Relaxed structures from a DFT study of Pt on C's site in SiC (F-43m)

They can include metastable forms and reference structures, such as a clean host or a free molecule. Learned potentials proposed many of the starting structures, and made any amorphous part.

A periodic cell (C35PtSi36), relaxed in r2SCAN:
72
Lattice="0 -4.3567 8.7134 8.7134 0 4.3567 -4.3567 8.7134 0" pbc="T T T"
C -1.125 3.314 1.026
Pt 0.892 1.326 1.314
Si -2.181 4.369 2.212
Si 0.033 6.518 2.178
Si 2.312 -0.118 2.27
Si -0.46 2.637 2.652
C 1.101 -1.117 3.289
C -1.143 1.027 3.333
C 3.321 1.081 3.287
C 1.173 3.305 3.306
C 3.284 5.442 3.266
C -1.076 5.478 3.271
C 1.111 7.612 3.262
Si 6.536 2.178 4.344
Si 2.178 6.508 4.349
Si 0.009 -0.013 4.367
Si 4.401 -0.014 4.372
Si -2.182 2.213 4.376
Si 2.211 2.176 4.361
Si -0.02 4.355 4.366
Si 4.373 4.355 4.355
Si -2.158 6.526 4.38
C 3.292 -1.09 5.448
C 1.101 1.098 5.43
C 3.29 3.267 5.444
C 1.105 5.441 5.437
C 3.252 7.596 5.441
C 5.472 1.09 5.455
C -1.079 3.267 5.488
C -3.256 5.434 5.455
C 5.45 5.454 5.45
Si 0.011 -2.181 6.526
Si 2.204 0.02 6.508
Si 6.541 -0.014 6.539
Si 0.013 2.184 6.543
Si 4.367 2.186 6.538
Si -2.166 4.351 6.547
Si 2.197 4.355 6.531
Si 0.039 6.538 6.519
Si 4.363 6.533 6.534
C 1.105 -1.066 7.581
C 5.451 -1.092 7.622
C -1.074 1.089 7.619
C 3.286 1.085 7.616
C -3.261 3.244 7.612
C 1.115 3.261 7.62
C 5.416 3.274 7.63
C -1.037 5.443 7.586
C 3.275 5.451 7.623
Si 2.323 -2.081 8.581
Si 6.549 -2.171 8.706
Si 0.017 0.007 8.695
Si 4.398 0.021 8.702
Si -2.168 2.166 8.711
Si 2.201 2.174 8.704
Si 0.025 4.352 8.695
Si 4.352 4.359 8.713
C 5.455 -3.271 9.788
C 3.322 -1.071 9.795
C 7.632 -1.096 9.81
C 1.115 1.073 9.795
C 5.456 1.104 9.816
C -1.046 3.24 9.785
C 3.274 3.26 9.803
Si 4.384 -2.179 10.885
Si 2.214 0.001 10.883
Si 6.547 0.004 10.893
Si 4.36 2.161 10.882
Si 2.174 4.345 10.869
C 7.612 -3.273 11.95
C 5.456 -1.091 11.974
Si 4.274 4.249 12.964

A periodic cell (C35PtSi36, charge +2), relaxed in r2SCAN:
72
Lattice="0 -4.3567 8.7134 8.7134 0 4.3567 -4.3567 8.7134 0" pbc="T T T"
Pt 1.093 1.077 1.093
C -1.125 3.304 1.083
Si -2.216 4.388 2.19
Si 0.03 6.492 2.182
Si 2.372 -0.191 2.37
Si -0.191 2.369 2.369
C 1.083 -1.126 3.306
C -1.121 1.085 3.306
C 3.309 1.094 3.304
C 1.099 3.301 3.3
C -1.091 5.441 3.278
C 3.267 5.433 3.262
C 1.091 7.609 3.265
Si 2.155 6.49 4.346
Si 0.002 0.004 4.378
Si 4.398 -0.009 4.386
Si 2.183 2.184 4.372
Si 6.519 2.178 4.358
Si -0.009 4.377 4.393
Si 4.355 4.35 4.354
Si -2.172 6.503 4.398
C 3.279 -1.091 5.448
C 1.087 1.104 5.435
C 3.274 3.267 5.447
C 1.101 5.438 5.449
C 5.432 5.454 5.443
C 5.46 1.093 5.46
C -1.094 3.268 5.453
C -3.274 5.43 5.459
C 3.232 7.587 5.45
Si -0.003 -2.181 6.518
Si 2.191 0.038 6.5
Si 6.53 0.004 6.536
Si -0.002 2.181 6.538
Si 4.361 2.186 6.536
Si 2.187 4.349 6.54
Si -2.186 4.352 6.529
Si 0.041 6.543 6.512
Si 4.352 6.519 6.537
C 1.084 -1.055 7.584
C 5.454 -1.087 7.621
C -1.09 1.087 7.622
C 3.275 1.091 7.617
C -3.268 3.225 7.591
C 1.09 3.262 7.621
C 5.441 3.271 7.632
C -1.056 5.437 7.588
C 3.267 5.443 7.626
Si 2.37 -1.989 8.519
Si 6.54 -2.178 8.708
Si 0.001 0.015 8.71
Si 4.389 0.026 8.698
Si -2.183 2.156 8.713
Si 2.178 2.173 8.703
Si 6.505 2.193 8.749
Si 0.016 4.352 8.707
Si 4.347 4.354 8.716
C 5.437 -3.267 9.786
C 3.307 -1.061 9.807
C 7.622 -1.092 9.801
C 1.102 1.07 9.795
C 5.447 1.084 9.81
C -1.056 3.226 9.794
C 3.26 3.256 9.797
Si 4.379 -2.182 10.888
Si 2.182 0.004 10.885
Si 6.54 -0.005 10.895
Si 4.341 2.139 10.859
Si 2.144 4.341 10.853
C 7.584 -3.265 11.942
C 5.448 -1.09 11.98
Si 4.162 4.161 12.877

A periodic cell (C35PtSi36, charge -2), relaxed in r2SCAN:
72
Lattice="0 -4.3567 8.7134 8.7134 0 4.3567 -4.3567 8.7134 0" pbc="T T T"
C -1.125 3.284 1.1
Si 2.185 4.348 2.189
Si -2.202 4.368 2.189
Si 0.012 6.479 2.187
Si 2.291 -0.084 2.295
Si -0.101 2.236 2.274
C 1.086 -1.117 3.29
C -1.102 1.078 3.308
C 3.315 1.073 3.332
C 1.09 3.277 3.298
C -1.095 5.42 3.276
C 3.266 5.431 3.265
C 1.088 7.594 3.264
Si 4.183 8.592 4.242
Si 0.004 -0.002 4.373
Si 4.387 -0.014 4.388
Si 2.187 2.168 4.37
Si 6.534 2.164 4.359
Si -0.012 4.364 4.39
Si 4.352 4.351 4.353
Si -2.176 6.499 4.376
Si 2.166 6.487 4.353
C 3.273 -1.106 5.416
C 1.1 1.083 5.447
C -1.093 3.251 5.446
C 3.273 3.263 5.445
C 1.094 5.442 5.446
C 5.428 5.44 5.449
C 3.229 7.568 5.444
C 5.47 1.079 5.459
C -3.279 5.422 5.457
Si -0.025 -2.204 6.531
Si 2.218 -0.001 6.529
Si 6.563 0.002 6.537
Si -0.003 2.164 6.536
Si 4.364 2.173 6.532
Si -2.188 4.33 6.532
Si 2.18 4.355 6.535
Si 0.012 6.538 6.528
Si 4.342 6.517 6.535
C 1.028 -1.072 7.592
C 5.491 -1.096 7.616
C -1.094 1.084 7.628
C 3.277 1.11 7.618
C -3.288 3.22 7.6
C 1.089 3.252 7.624
C 5.452 3.256 7.634
C -1.046 5.37 7.556
C 3.268 5.427 7.627
Si 2.651 -1.746 8.298
Si 6.538 -2.195 8.707
Si -0.015 0.002 8.721
Si 4.389 0.024 8.678
Si -2.19 2.159 8.717
Si 2.182 2.163 8.702
Si 6.535 2.163 8.733
Si -0.017 4.334 8.71
Si 4.35 4.343 8.714
Pt 1.283 -3.103 9.547
C 5.416 -3.281 9.781
C 7.619 -1.103 9.802
C 1.104 1.059 9.801
C 5.456 1.087 9.8
C -1.069 3.208 9.816
C 3.258 3.248 9.796
C 3.354 -1.016 9.861
Si 4.358 -2.195 10.899
Si 6.537 -0.001 10.891
Si 4.344 2.135 10.866
Si 2.136 4.333 10.851
C 7.543 -3.292 11.918
C 5.454 -1.098 11.986

A periodic cell (C35PtSi36, charge -2, atomic moments summing to 0.8 μB), relaxed in r2SCAN:
72
Lattice="0 -4.3567 8.7134 8.7134 0 4.3567 -4.3567 8.7134 0" pbc="T T T"
Pt 1.321 1.198 0.995
C -1.141 3.304 1.089
Si 2.181 4.35 2.185
Si -2.206 4.376 2.191
Si 0.015 6.496 2.195
Si -0.122 2.27 2.272
Si 2.326 -0.204 2.385
C 1.064 -1.161 3.345
C -1.119 1.091 3.31
C 3.311 1.088 3.331
C 1.088 3.293 3.294
C -1.097 5.429 3.284
C 3.261 5.441 3.269
C 1.095 7.605 3.272
Si 4.234 8.632 4.286
Si -0.011 0.004 4.372
Si 4.382 -0.013 4.383
Si 2.181 2.19 4.356
Si 6.525 2.18 4.36
Si -0.014 4.367 4.388
Si 4.346 4.356 4.354
Si -2.177 6.497 4.399
Si 2.169 6.507 4.36
C 3.269 -1.093 5.432
C 1.088 1.118 5.423
C -1.1 3.264 5.448
C 3.267 3.273 5.449
C 5.462 1.088 5.466
C -3.281 5.419 5.478
C 1.092 5.455 5.451
C 5.422 5.454 5.453
C 3.234 7.594 5.451
Si -0.025 -2.177 6.531
Si 4.358 -2.164 6.54
Si 2.196 0.036 6.501
Si 6.548 0.005 6.549
Si -0.012 2.182 6.537
Si 4.358 2.189 6.538
Si -2.19 4.333 6.547
Si 2.175 4.357 6.542
Si 4.337 6.53 6.55
C 1.024 -0.991 7.517
C 5.469 -1.089 7.622
C -1.107 1.096 7.623
C 3.269 1.114 7.614
C -3.294 3.237 7.615
C 1.084 3.26 7.626
C 5.442 3.271 7.635
C -1.051 5.394 7.561
C 3.257 5.435 7.634
Si 2.493 -1.796 8.336
Si 6.527 -2.181 8.71
Si -0.017 0.008 8.706
Si 4.362 0.011 8.683
Si -2.192 2.174 8.718
Si 2.176 2.174 8.706
Si 6.524 2.179 8.734
Si -0.023 4.339 8.711
Si 4.342 4.349 8.722
C 5.417 -3.276 9.791
C 7.603 -1.092 9.801
C 3.327 -1.03 9.847
C 1.1 1.063 9.802
C 5.438 1.095 9.801
C -1.052 3.195 9.807
C 3.252 3.257 9.804
Si 4.349 -2.185 10.899
Si 6.525 0.003 10.893
Si 4.34 2.153 10.877
Si 2.146 4.345 10.871
C 7.571 -3.275 11.948
C 5.444 -1.092 11.985

A periodic cell (C35PtSi36, charge -1, atomic moments summing to 0.3 μB), relaxed in r2SCAN:
72
Lattice="0 -4.3567 8.7134 8.7134 0 4.3567 -4.3567 8.7134 0" pbc="T T T"
C -1.134 3.293 1.104
Si -2.21 4.375 2.196
Si 2.175 4.353 2.197
Si 0.006 6.492 2.196
Si 2.275 -0.097 2.301
Si -0.12 2.259 2.295
C 1.073 -1.114 3.298
C -1.117 1.087 3.315
C 3.298 1.082 3.322
C 1.083 3.287 3.306
C -1.102 5.429 3.284
C 3.259 5.439 3.273
C 1.085 7.603 3.271
Si 4.213 8.607 4.264
Si -0.007 0.003 4.38
Si 4.378 -0.01 4.383
Si 2.177 2.178 4.374
Si 6.523 2.173 4.369
Si -0.017 4.368 4.397
Si 4.345 4.356 4.36
Si -2.182 6.509 4.382
Si 2.163 6.503 4.36
C 3.267 -1.098 5.419
C 1.091 1.091 5.45
C 3.265 3.269 5.45
C 3.234 7.591 5.449
C 5.455 1.085 5.466
C -1.101 3.257 5.453
C -3.284 5.43 5.464
C 5.421 5.449 5.456
C 1.091 5.451 5.453
Si -0.029 -2.193 6.535
Si 4.365 -2.163 6.536
Si 2.21 0.009 6.53
Si 6.549 0.006 6.546
Si -0.009 2.173 6.542
Si 4.355 2.187 6.54
Si -2.195 4.333 6.538
Si 2.173 4.357 6.542
Si 4.335 6.526 6.544
C 1.017 -1.06 7.593
C 5.486 -1.092 7.624
C -1.104 1.09 7.631
C 3.27 1.119 7.623
C -3.293 3.229 7.61
C 1.084 3.256 7.63
C 5.442 3.267 7.64
C -1.049 5.371 7.568
C 3.26 5.434 7.634
Si 2.648 -1.726 8.264
Si 6.535 -2.185 8.715
Si -0.023 0.01 8.726
Si 4.37 0.012 8.683
Si -2.195 2.165 8.723
Si 2.176 2.173 8.71
Si 6.519 2.176 8.741
Si -0.013 4.335 8.718
Si 4.34 4.347 8.723
Pt 1.301 -3.053 9.572
C 5.419 -3.276 9.793
C 7.612 -1.095 9.81
C 1.094 1.068 9.808
C 5.439 1.088 9.806
C -1.076 3.218 9.821
C 3.251 3.255 9.808
C 3.324 -1.041 9.871
Si 4.358 -2.189 10.909
Si 6.526 0.001 10.898
Si 4.337 2.145 10.875
Si 2.14 4.34 10.869
C 7.558 -3.28 11.947
C 5.446 -1.093 11.994

A periodic cell (C35PtSi36, charge +1, atomic moments summing to 0.4 μB), relaxed in r2SCAN:
72
Lattice="0 -4.3567 8.7134 8.7134 0 4.3567 -4.3567 8.7134 0" pbc="T T T"
C -1.139 3.331 1.061
Pt 0.968 1.244 1.227
Si -2.207 4.397 2.203
Si 0.035 6.51 2.185
Si 2.346 -0.151 2.312
Si -0.349 2.528 2.538
C 1.095 -1.112 3.301
C -1.146 1.062 3.34
C 3.314 1.093 3.297
C 1.136 3.323 3.322
C 3.276 5.445 3.268
C -1.082 5.462 3.28
C 1.103 7.618 3.269
Si 0.007 0.002 4.379
Si 4.399 -0.003 4.382
Si -2.203 2.205 4.399
Si 2.199 2.186 4.372
Si 6.528 2.186 4.356
Si -0.007 4.383 4.393
Si 4.364 4.361 4.359
Si -2.163 6.524 4.392
Si 2.172 6.511 4.352
C 1.096 1.107 5.438
C 5.437 5.467 5.449
C 3.288 -1.083 5.452
C 5.467 1.1 5.462
C -1.084 3.274 5.468
C 3.284 3.273 5.451
C -3.261 5.44 5.461
C 1.111 5.453 5.451
C 3.246 7.603 5.45
Si 0.007 -2.176 6.528
Si 2.2 0.033 6.511
Si 6.535 0.003 6.544
Si 0.008 2.189 6.544
Si 4.367 2.193 6.543
Si -2.171 4.358 6.54
Si 2.196 4.359 6.541
Si 0.043 6.548 6.52
Si 4.357 6.536 6.541
C 1.098 -1.057 7.59
C 5.455 -1.083 7.627
C -1.079 1.094 7.623
C 3.282 1.096 7.622
C -3.26 3.237 7.599
C 1.106 3.267 7.624
C 5.436 3.28 7.637
C -1.034 5.443 7.581
C 3.273 5.455 7.631
Si 2.356 -2.043 8.549
Si 6.546 -2.168 8.714
Si 0.012 0.017 8.709
Si 4.391 0.026 8.705
Si -2.172 2.169 8.715
Si 2.191 2.179 8.709
Si 0.024 4.356 8.704
Si 4.352 4.364 8.721
C 5.448 -3.265 9.792
C 3.314 -1.063 9.806
C 7.63 -1.087 9.812
C 1.111 1.076 9.801
C 5.446 1.095 9.821
C -1.042 3.232 9.793
C 3.268 3.265 9.804
Si 4.383 -2.175 10.89
Si 2.199 0.008 10.89
Si 6.544 0.005 10.9
Si 4.351 2.157 10.876
Si 2.163 4.351 10.868
C 7.602 -3.262 11.954
C 5.451 -1.084 11.983
Si 4.232 4.21 12.923

A periodic cell (C71PtSi72), relaxed in r2SCAN:
144
Lattice="-8.7134 -6.535 6.535 -8.7134 -6.535 -6.535 8.7134 -6.535 6.535" pbc="T T T"
Si -6.424 -6.643 -4.267
C -7.617 -7.658 -3.244
C -5.408 -5.451 -3.243
Si -10.884 -8.71 -2.181
Si -6.525 -8.738 -2.157
Si -8.709 -6.551 -2.163
Si -4.331 -6.547 -2.155
C -9.8 -11.976 -1.08
C -11.973 -9.8 -1.094
C -7.624 -9.814 -1.082
C -3.271 -9.802 -1.096
C -9.799 -7.632 -1.081
C -5.442 -7.63 -1.085
C -3.257 -5.445 -1.079
Si -8.709 -13.065 0.006
Si -10.887 -10.89 0
Si -6.532 -10.898 0.001
Si -2.189 -10.895 -0.015
Si -8.712 -8.72 0.004
Si -4.352 -8.713 0.007
Si -6.534 -6.539 0.001
Si -2.173 -6.536 0.009
Si -4.358 -4.362 0.007
Si -2.196 -2.205 -0.011
C -1.13 -9.759 1.021
C -9.8 -14.151 1.095
C -11.977 -11.981 1.09
C -7.621 -11.98 1.091
C -3.26 -11.982 1.089
C -9.802 -9.806 1.092
C -5.444 -9.807 1.083
C -7.622 -7.629 1.088
C -3.274 -7.614 1.096
C 1.095 -7.628 1.088
C -5.451 -5.448 1.09
C -1.078 -5.446 1.085
C -3.267 -3.279 1.091
C 1.09 -3.269 1.089
C -1.11 -1.124 1.081
Pt 0.846 -11.729 1.333
Si -10.886 -13.069 2.181
Si -6.531 -13.069 2.171
Si -2.188 -13.087 2.175
Si -13.055 -10.891 2.178
Si -8.71 -10.896 2.174
Si -4.364 -10.89 2.179
Si -10.891 -8.716 2.173
Si -6.529 -8.717 2.173
Si -2.193 -8.696 2.217
Si 2.197 -8.7 2.175
Si -8.71 -6.541 2.175
Si -4.361 -6.532 2.178
Si 0.006 -6.527 2.182
Si -2.168 -4.363 2.177
Si 2.18 -4.36 2.181
Si 0.001 -2.191 2.179
Si -0.478 -10.41 2.665
C -11.973 -14.163 3.27
C -3.271 -14.167 3.267
C -7.623 -14.149 3.257
C -9.801 -11.978 3.267
C -5.444 -11.986 3.263
C -1.136 -12.05 3.319
C -11.979 -9.801 3.269
C -7.619 -9.811 3.258
C -3.312 -9.798 3.273
C 1.162 -9.755 3.317
C -9.801 -7.632 3.262
C -5.451 -7.62 3.267
C -1.089 -7.58 3.275
C 3.276 -7.616 3.267
C -3.263 -5.444 3.26
C 1.097 -5.445 3.27
C -1.085 -3.27 3.269
C 3.271 -3.272 3.268
Si -6.523 -15.225 4.33
Si -8.713 -8.736 4.334
Si -6.532 -6.535 4.347
Si -4.334 -4.349 4.333
Si -10.884 -15.25 4.358
Si -8.712 -13.066 4.352
Si -4.352 -13.064 4.355
Si -10.891 -10.895 4.356
Si -6.528 -10.895 4.352
Si -2.192 -10.855 4.376
Si 2.197 -10.893 4.372
Si -4.371 -8.709 4.361
Si -0.031 -8.698 4.378
Si 4.351 -8.715 4.355
Si -2.176 -6.519 4.362
Si 2.179 -6.535 4.363
Si 0.002 -4.364 4.359
Si 4.357 -4.361 4.355
C -7.618 -16.313 5.408
C -9.8 -14.151 5.44
C -5.441 -14.154 5.44
C -7.621 -11.98 5.442
C 1.092 -11.981 5.443
C -9.8 -9.809 5.44
C -7.619 -7.65 5.421
C -3.264 -7.625 5.446
C 5.447 -7.629 5.44
C -5.416 -5.45 5.418
C 3.275 -5.447 5.447
C -3.276 -11.978 5.456
C -5.449 -9.804 5.45
C -1.091 -9.799 5.495
C 3.276 -9.804 5.456
C 1.089 -7.612 5.458
Si -6.42 -17.334 6.419
Si -8.801 -6.643 6.424
Si -8.707 -15.234 6.52
Si -4.33 -15.225 6.522
Si -6.532 -13.068 6.531
Si -2.173 -13.064 6.533
Si -8.71 -10.896 6.531
Si -4.361 -10.893 6.537
Si 0.003 -10.888 6.547
Si -6.534 -8.727 6.535
Si 2.179 -8.711 6.536
Si -4.341 -6.535 6.531
Si 4.359 -6.537 6.534
Si -2.177 -8.708 6.551
C -5.408 -16.313 7.617
C -3.259 -14.15 7.625
C -5.451 -11.979 7.623
C -1.082 -11.986 7.627
C -3.266 -9.809 7.627
C 1.096 -9.802 7.628
C -5.421 -7.647 7.615
C 3.273 -7.625 7.621
Si -4.359 -13.064 8.708
Si -2.172 -10.893 8.708
Si 2.182 -10.891 8.712
Si -4.338 -8.732 8.72
Si 0.003 -8.71 8.709
Si 4.358 -8.715 8.708
C -3.269 -11.979 9.791
C 1.09 -11.984 9.801
C -1.086 -9.801 9.798
C 3.272 -9.8 9.796
Si -2.197 -13.08 10.865
Si 0.003 -10.891 10.876
C -1.111 -11.985 11.944

A periodic cell (C71PtSi72, charge +2), relaxed in r2SCAN:
144
Lattice="-8.7134 -6.535 6.535 -8.7134 -6.535 -6.535 8.7134 -6.535 6.535" pbc="T T T"
Si -6.335 -6.736 -4.155
C -7.63 -7.663 -3.228
C -5.407 -5.44 -3.228
Si -10.882 -8.71 -2.183
Si -8.713 -6.534 -2.154
Si -6.525 -8.754 -2.136
Si -4.317 -6.551 -2.138
C -9.804 -11.983 -1.086
C -5.44 -11.984 -1.085
C -11.972 -9.796 -1.094
C -7.627 -9.819 -1.074
C -3.266 -9.803 -1.089
C -9.8 -7.626 -1.086
C -5.442 -7.629 -1.08
C -3.257 -5.443 -1.075
Si -8.713 -13.065 0.008
Si -10.886 -10.891 -0.003
Si -6.533 -10.902 0.007
Si -2.199 -10.892 0.001
Si -8.715 -8.72 0.005
Si -4.356 -8.719 0.007
Si -6.537 -6.538 0.005
Si -2.171 -6.532 0.007
Si -4.363 -4.363 0.006
Si -2.214 -2.222 -0.015
C -9.805 -14.157 1.09
C -5.441 -14.158 1.09
C -11.981 -11.98 1.087
C -7.624 -11.982 1.09
C -3.266 -11.98 1.091
Pt 1.091 -11.984 1.09
C -9.806 -9.806 1.09
C -5.444 -9.806 1.089
C -1.126 -9.763 1.084
C -7.624 -7.629 1.087
C -3.278 -7.612 1.087
C 1.092 -7.624 1.087
C -5.453 -5.447 1.09
C -1.079 -5.45 1.091
C -3.274 -3.284 1.095
C 1.088 -3.269 1.089
C -1.127 -1.129 1.094
Si -10.889 -13.072 2.178
Si -6.533 -13.063 2.17
Si -2.198 -13.07 2.178
Si -13.048 -10.893 2.177
Si -8.715 -10.901 2.171
Si -4.361 -10.89 2.181
Si -10.894 -8.718 2.171
Si -6.535 -8.719 2.172
Si -2.217 -8.674 2.195
Si 2.179 -8.691 2.178
Si -8.71 -6.54 2.171
Si -4.364 -6.531 2.176
Si 0.005 -6.533 2.184
Si -2.168 -4.363 2.175
Si 2.175 -4.362 2.182
Si 0 -2.202 2.179
Si -0.2 -10.691 2.38
C -11.974 -14.166 3.272
C -3.265 -14.16 3.267
C -7.627 -14.144 3.253
C -9.807 -11.982 3.264
C -5.444 -11.98 3.266
C -1.127 -11.986 3.307
C -11.982 -9.803 3.267
C -7.622 -9.817 3.252
C -3.275 -9.798 3.274
C 1.096 -9.765 3.305
C -9.805 -7.63 3.257
C -5.448 -7.627 3.265
C -1.09 -7.619 3.275
C 3.268 -7.622 3.268
C -3.256 -5.451 3.256
C 1.092 -5.449 3.272
C -1.086 -3.272 3.27
C 3.269 -3.276 3.275
Si -6.523 -15.207 4.316
Si -8.726 -8.754 4.316
Si -6.536 -6.536 4.334
Si -4.315 -4.342 4.319
Si -10.884 -15.253 4.361
Si -8.715 -13.065 4.351
Si -4.355 -13.064 4.35
Si -10.893 -10.897 4.353
Si -6.535 -10.897 4.352
Si -2.216 -10.876 4.397
Si 2.179 -10.891 4.38
Si -4.365 -8.71 4.362
Si -0.01 -8.677 4.399
Si 4.35 -8.718 4.354
Si -2.178 -6.531 4.362
Si 2.182 -6.532 4.364
Si 0.001 -4.365 4.362
Si 4.358 -4.364 4.361
C -7.63 -16.298 5.406
C -9.802 -14.155 5.445
C -5.442 -14.15 5.44
C -7.625 -11.981 5.442
C 1.089 -11.979 5.447
C -9.803 -9.813 5.44
C -5.448 -9.806 5.446
C 3.269 -9.803 5.449
C -7.619 -7.664 5.407
C -3.268 -7.626 5.446
C 5.442 -7.631 5.44
C -5.408 -5.452 5.406
C -3.277 -11.984 5.458
C -1.091 -9.799 5.456
C 1.095 -7.613 5.461
Si -6.334 -17.225 6.333
Si -8.915 -6.737 6.332
Si -8.713 -15.224 6.534
Si -4.318 -15.209 6.518
Si -6.536 -13.063 6.53
Si -2.17 -13.065 6.538
Si -8.712 -10.899 6.533
Si -4.363 -10.895 6.539
Si 0.004 -10.887 6.542
Si -6.537 -8.738 6.535
Si -2.179 -8.71 6.541
Si 2.182 -8.711 6.542
Si -4.335 -6.535 6.535
Si 4.357 -6.539 6.535
C -5.407 -16.299 7.629
C -3.258 -14.145 7.626
C -5.453 -11.979 7.624
C -1.081 -11.981 7.624
C -3.257 -9.816 7.621
C 1.091 -9.799 7.627
C -5.408 -7.663 7.618
Si -4.364 -13.066 8.707
Si -2.17 -10.898 8.709
Si 2.178 -10.889 8.711
Si -4.319 -8.755 8.729
Si 0 -8.709 8.708
Si 4.359 -8.711 8.708
C -3.277 -11.978 9.788
C 1.088 -11.983 9.802
C -1.088 -9.801 9.799
C 3.272 -9.799 9.797
Si -2.216 -13.086 10.85
Si 0.001 -10.891 10.867
C -1.128 -11.975 11.941

A periodic cell (C71PtSi72, charge +1, atomic moments summing to 0.4 μB), relaxed in r2SCAN:
144
Lattice="-8.7134 -6.535 6.535 -8.7134 -6.535 -6.535 8.7134 -6.535 6.535" pbc="T T T"
Si -6.392 -6.677 -4.238
C -7.622 -7.657 -3.242
C -5.41 -5.447 -3.242
Si -10.883 -8.711 -2.181
Si -6.525 -8.743 -2.153
Si -8.708 -6.545 -2.158
Si -4.328 -6.548 -2.151
C -9.801 -11.98 -1.084
C -11.972 -9.799 -1.094
C -7.623 -9.816 -1.08
C -3.269 -9.803 -1.094
C -9.798 -7.629 -1.083
C -5.443 -7.63 -1.085
C -3.258 -5.446 -1.08
Si -8.71 -13.063 0.009
Si -10.886 -10.891 -0.002
Si -6.532 -10.9 0.003
Si -2.194 -10.895 -0.01
Si -8.712 -8.721 0.004
Si -4.356 -8.716 0.004
Si -6.535 -6.538 0.001
Si -2.171 -6.534 0.004
Si -4.358 -4.362 0.005
Si -2.201 -2.208 -0.012
C -1.141 -9.749 1.049
C -9.801 -14.155 1.092
C -11.977 -11.983 1.088
C -7.621 -11.98 1.091
C -3.261 -11.982 1.089
C -9.802 -9.806 1.09
C -5.443 -9.807 1.086
C -7.622 -7.628 1.087
C -3.281 -7.607 1.087
C 1.095 -7.629 1.087
C -5.452 -5.447 1.088
C -1.079 -5.449 1.088
C -3.269 -3.281 1.092
C 1.09 -3.269 1.089
C -1.114 -1.123 1.087
Pt 0.927 -11.815 1.247
Si -10.886 -13.072 2.181
Si -6.531 -13.067 2.171
Si -2.193 -13.08 2.176
Si -13.05 -10.893 2.177
Si -8.711 -10.898 2.173
Si -4.361 -10.893 2.178
Si -10.89 -8.717 2.173
Si -6.532 -8.718 2.172
Si -2.214 -8.676 2.198
Si 2.191 -8.697 2.175
Si -8.71 -6.541 2.173
Si -4.364 -6.529 2.176
Si 0.007 -6.533 2.18
Si -2.167 -4.363 2.174
Si 2.178 -4.362 2.181
Si 0.001 -2.195 2.179
Si -0.381 -10.509 2.565
C -11.973 -14.165 3.271
C -3.268 -14.165 3.267
C -7.623 -14.149 3.256
C -9.802 -11.981 3.266
C -5.442 -11.983 3.264
C -1.144 -12.022 3.326
C -11.978 -9.803 3.269
C -7.619 -9.815 3.255
C -3.287 -9.799 3.272
C 1.133 -9.748 3.324
C -9.802 -7.631 3.261
C -5.449 -7.624 3.265
C -1.088 -7.607 3.274
C 3.273 -7.62 3.267
C -3.258 -5.447 3.257
C 1.093 -5.449 3.269
C -1.085 -3.272 3.269
C 3.271 -3.274 3.269
Si -6.524 -15.222 4.327
Si -8.716 -8.745 4.327
Si -6.533 -6.538 4.342
Si -4.326 -4.347 4.327
Si -10.884 -15.252 4.358
Si -8.711 -13.066 4.352
Si -4.355 -13.067 4.354
Si -10.89 -10.897 4.354
Si -6.532 -10.898 4.352
Si -2.214 -10.873 4.396
Si 2.192 -10.893 4.375
Si -4.367 -8.709 4.361
Si -0.011 -8.678 4.398
Si 4.353 -8.717 4.354
Si -2.176 -6.526 4.361
Si 2.183 -6.533 4.361
Si 0.003 -4.364 4.359
Si 4.358 -4.362 4.356
C -7.622 -16.312 5.41
C -9.799 -14.155 5.442
C -5.442 -14.155 5.44
C -7.622 -11.982 5.443
C 1.092 -11.98 5.442
C -9.801 -9.81 5.44
C -5.447 -9.807 5.446
C -7.618 -7.66 5.412
C -3.263 -7.627 5.444
C 5.445 -7.63 5.441
C -5.408 -5.453 5.409
C 3.275 -5.448 5.447
C -3.282 -11.984 5.463
C -1.09 -9.799 5.468
C 3.274 -9.803 5.453
C 1.095 -7.607 5.465
Si -6.388 -17.306 6.388
Si -8.833 -6.678 6.39
Si -8.708 -15.231 6.525
Si -4.328 -15.222 6.522
Si -6.533 -13.068 6.53
Si -2.171 -13.067 6.537
Si -8.71 -10.897 6.532
Si -4.364 -10.894 6.541
Si 0.005 -10.89 6.542
Si -6.533 -8.732 6.532
Si -2.177 -8.71 6.545
Si 2.183 -8.711 6.54
Si -4.338 -6.537 6.531
Si 4.359 -6.538 6.533
C -5.409 -16.313 7.622
C -3.258 -14.151 7.625
C -5.452 -11.981 7.625
C -1.081 -11.984 7.624
C -3.26 -9.812 7.624
C 1.093 -9.801 7.625
C -5.412 -7.657 7.615
C 3.275 -7.623 7.623
Si -4.359 -13.067 8.708
Si -2.17 -10.896 8.709
Si 2.18 -10.89 8.71
Si -4.33 -8.741 8.722
Si 0.003 -8.711 8.709
Si 4.36 -8.714 8.708
C -3.271 -11.98 9.79
C 1.091 -11.984 9.801
C -1.086 -9.802 9.798
C 3.273 -9.8 9.795
Si -2.202 -13.083 10.861
Si 0.002 -10.893 10.873
C -1.115 -11.981 11.945
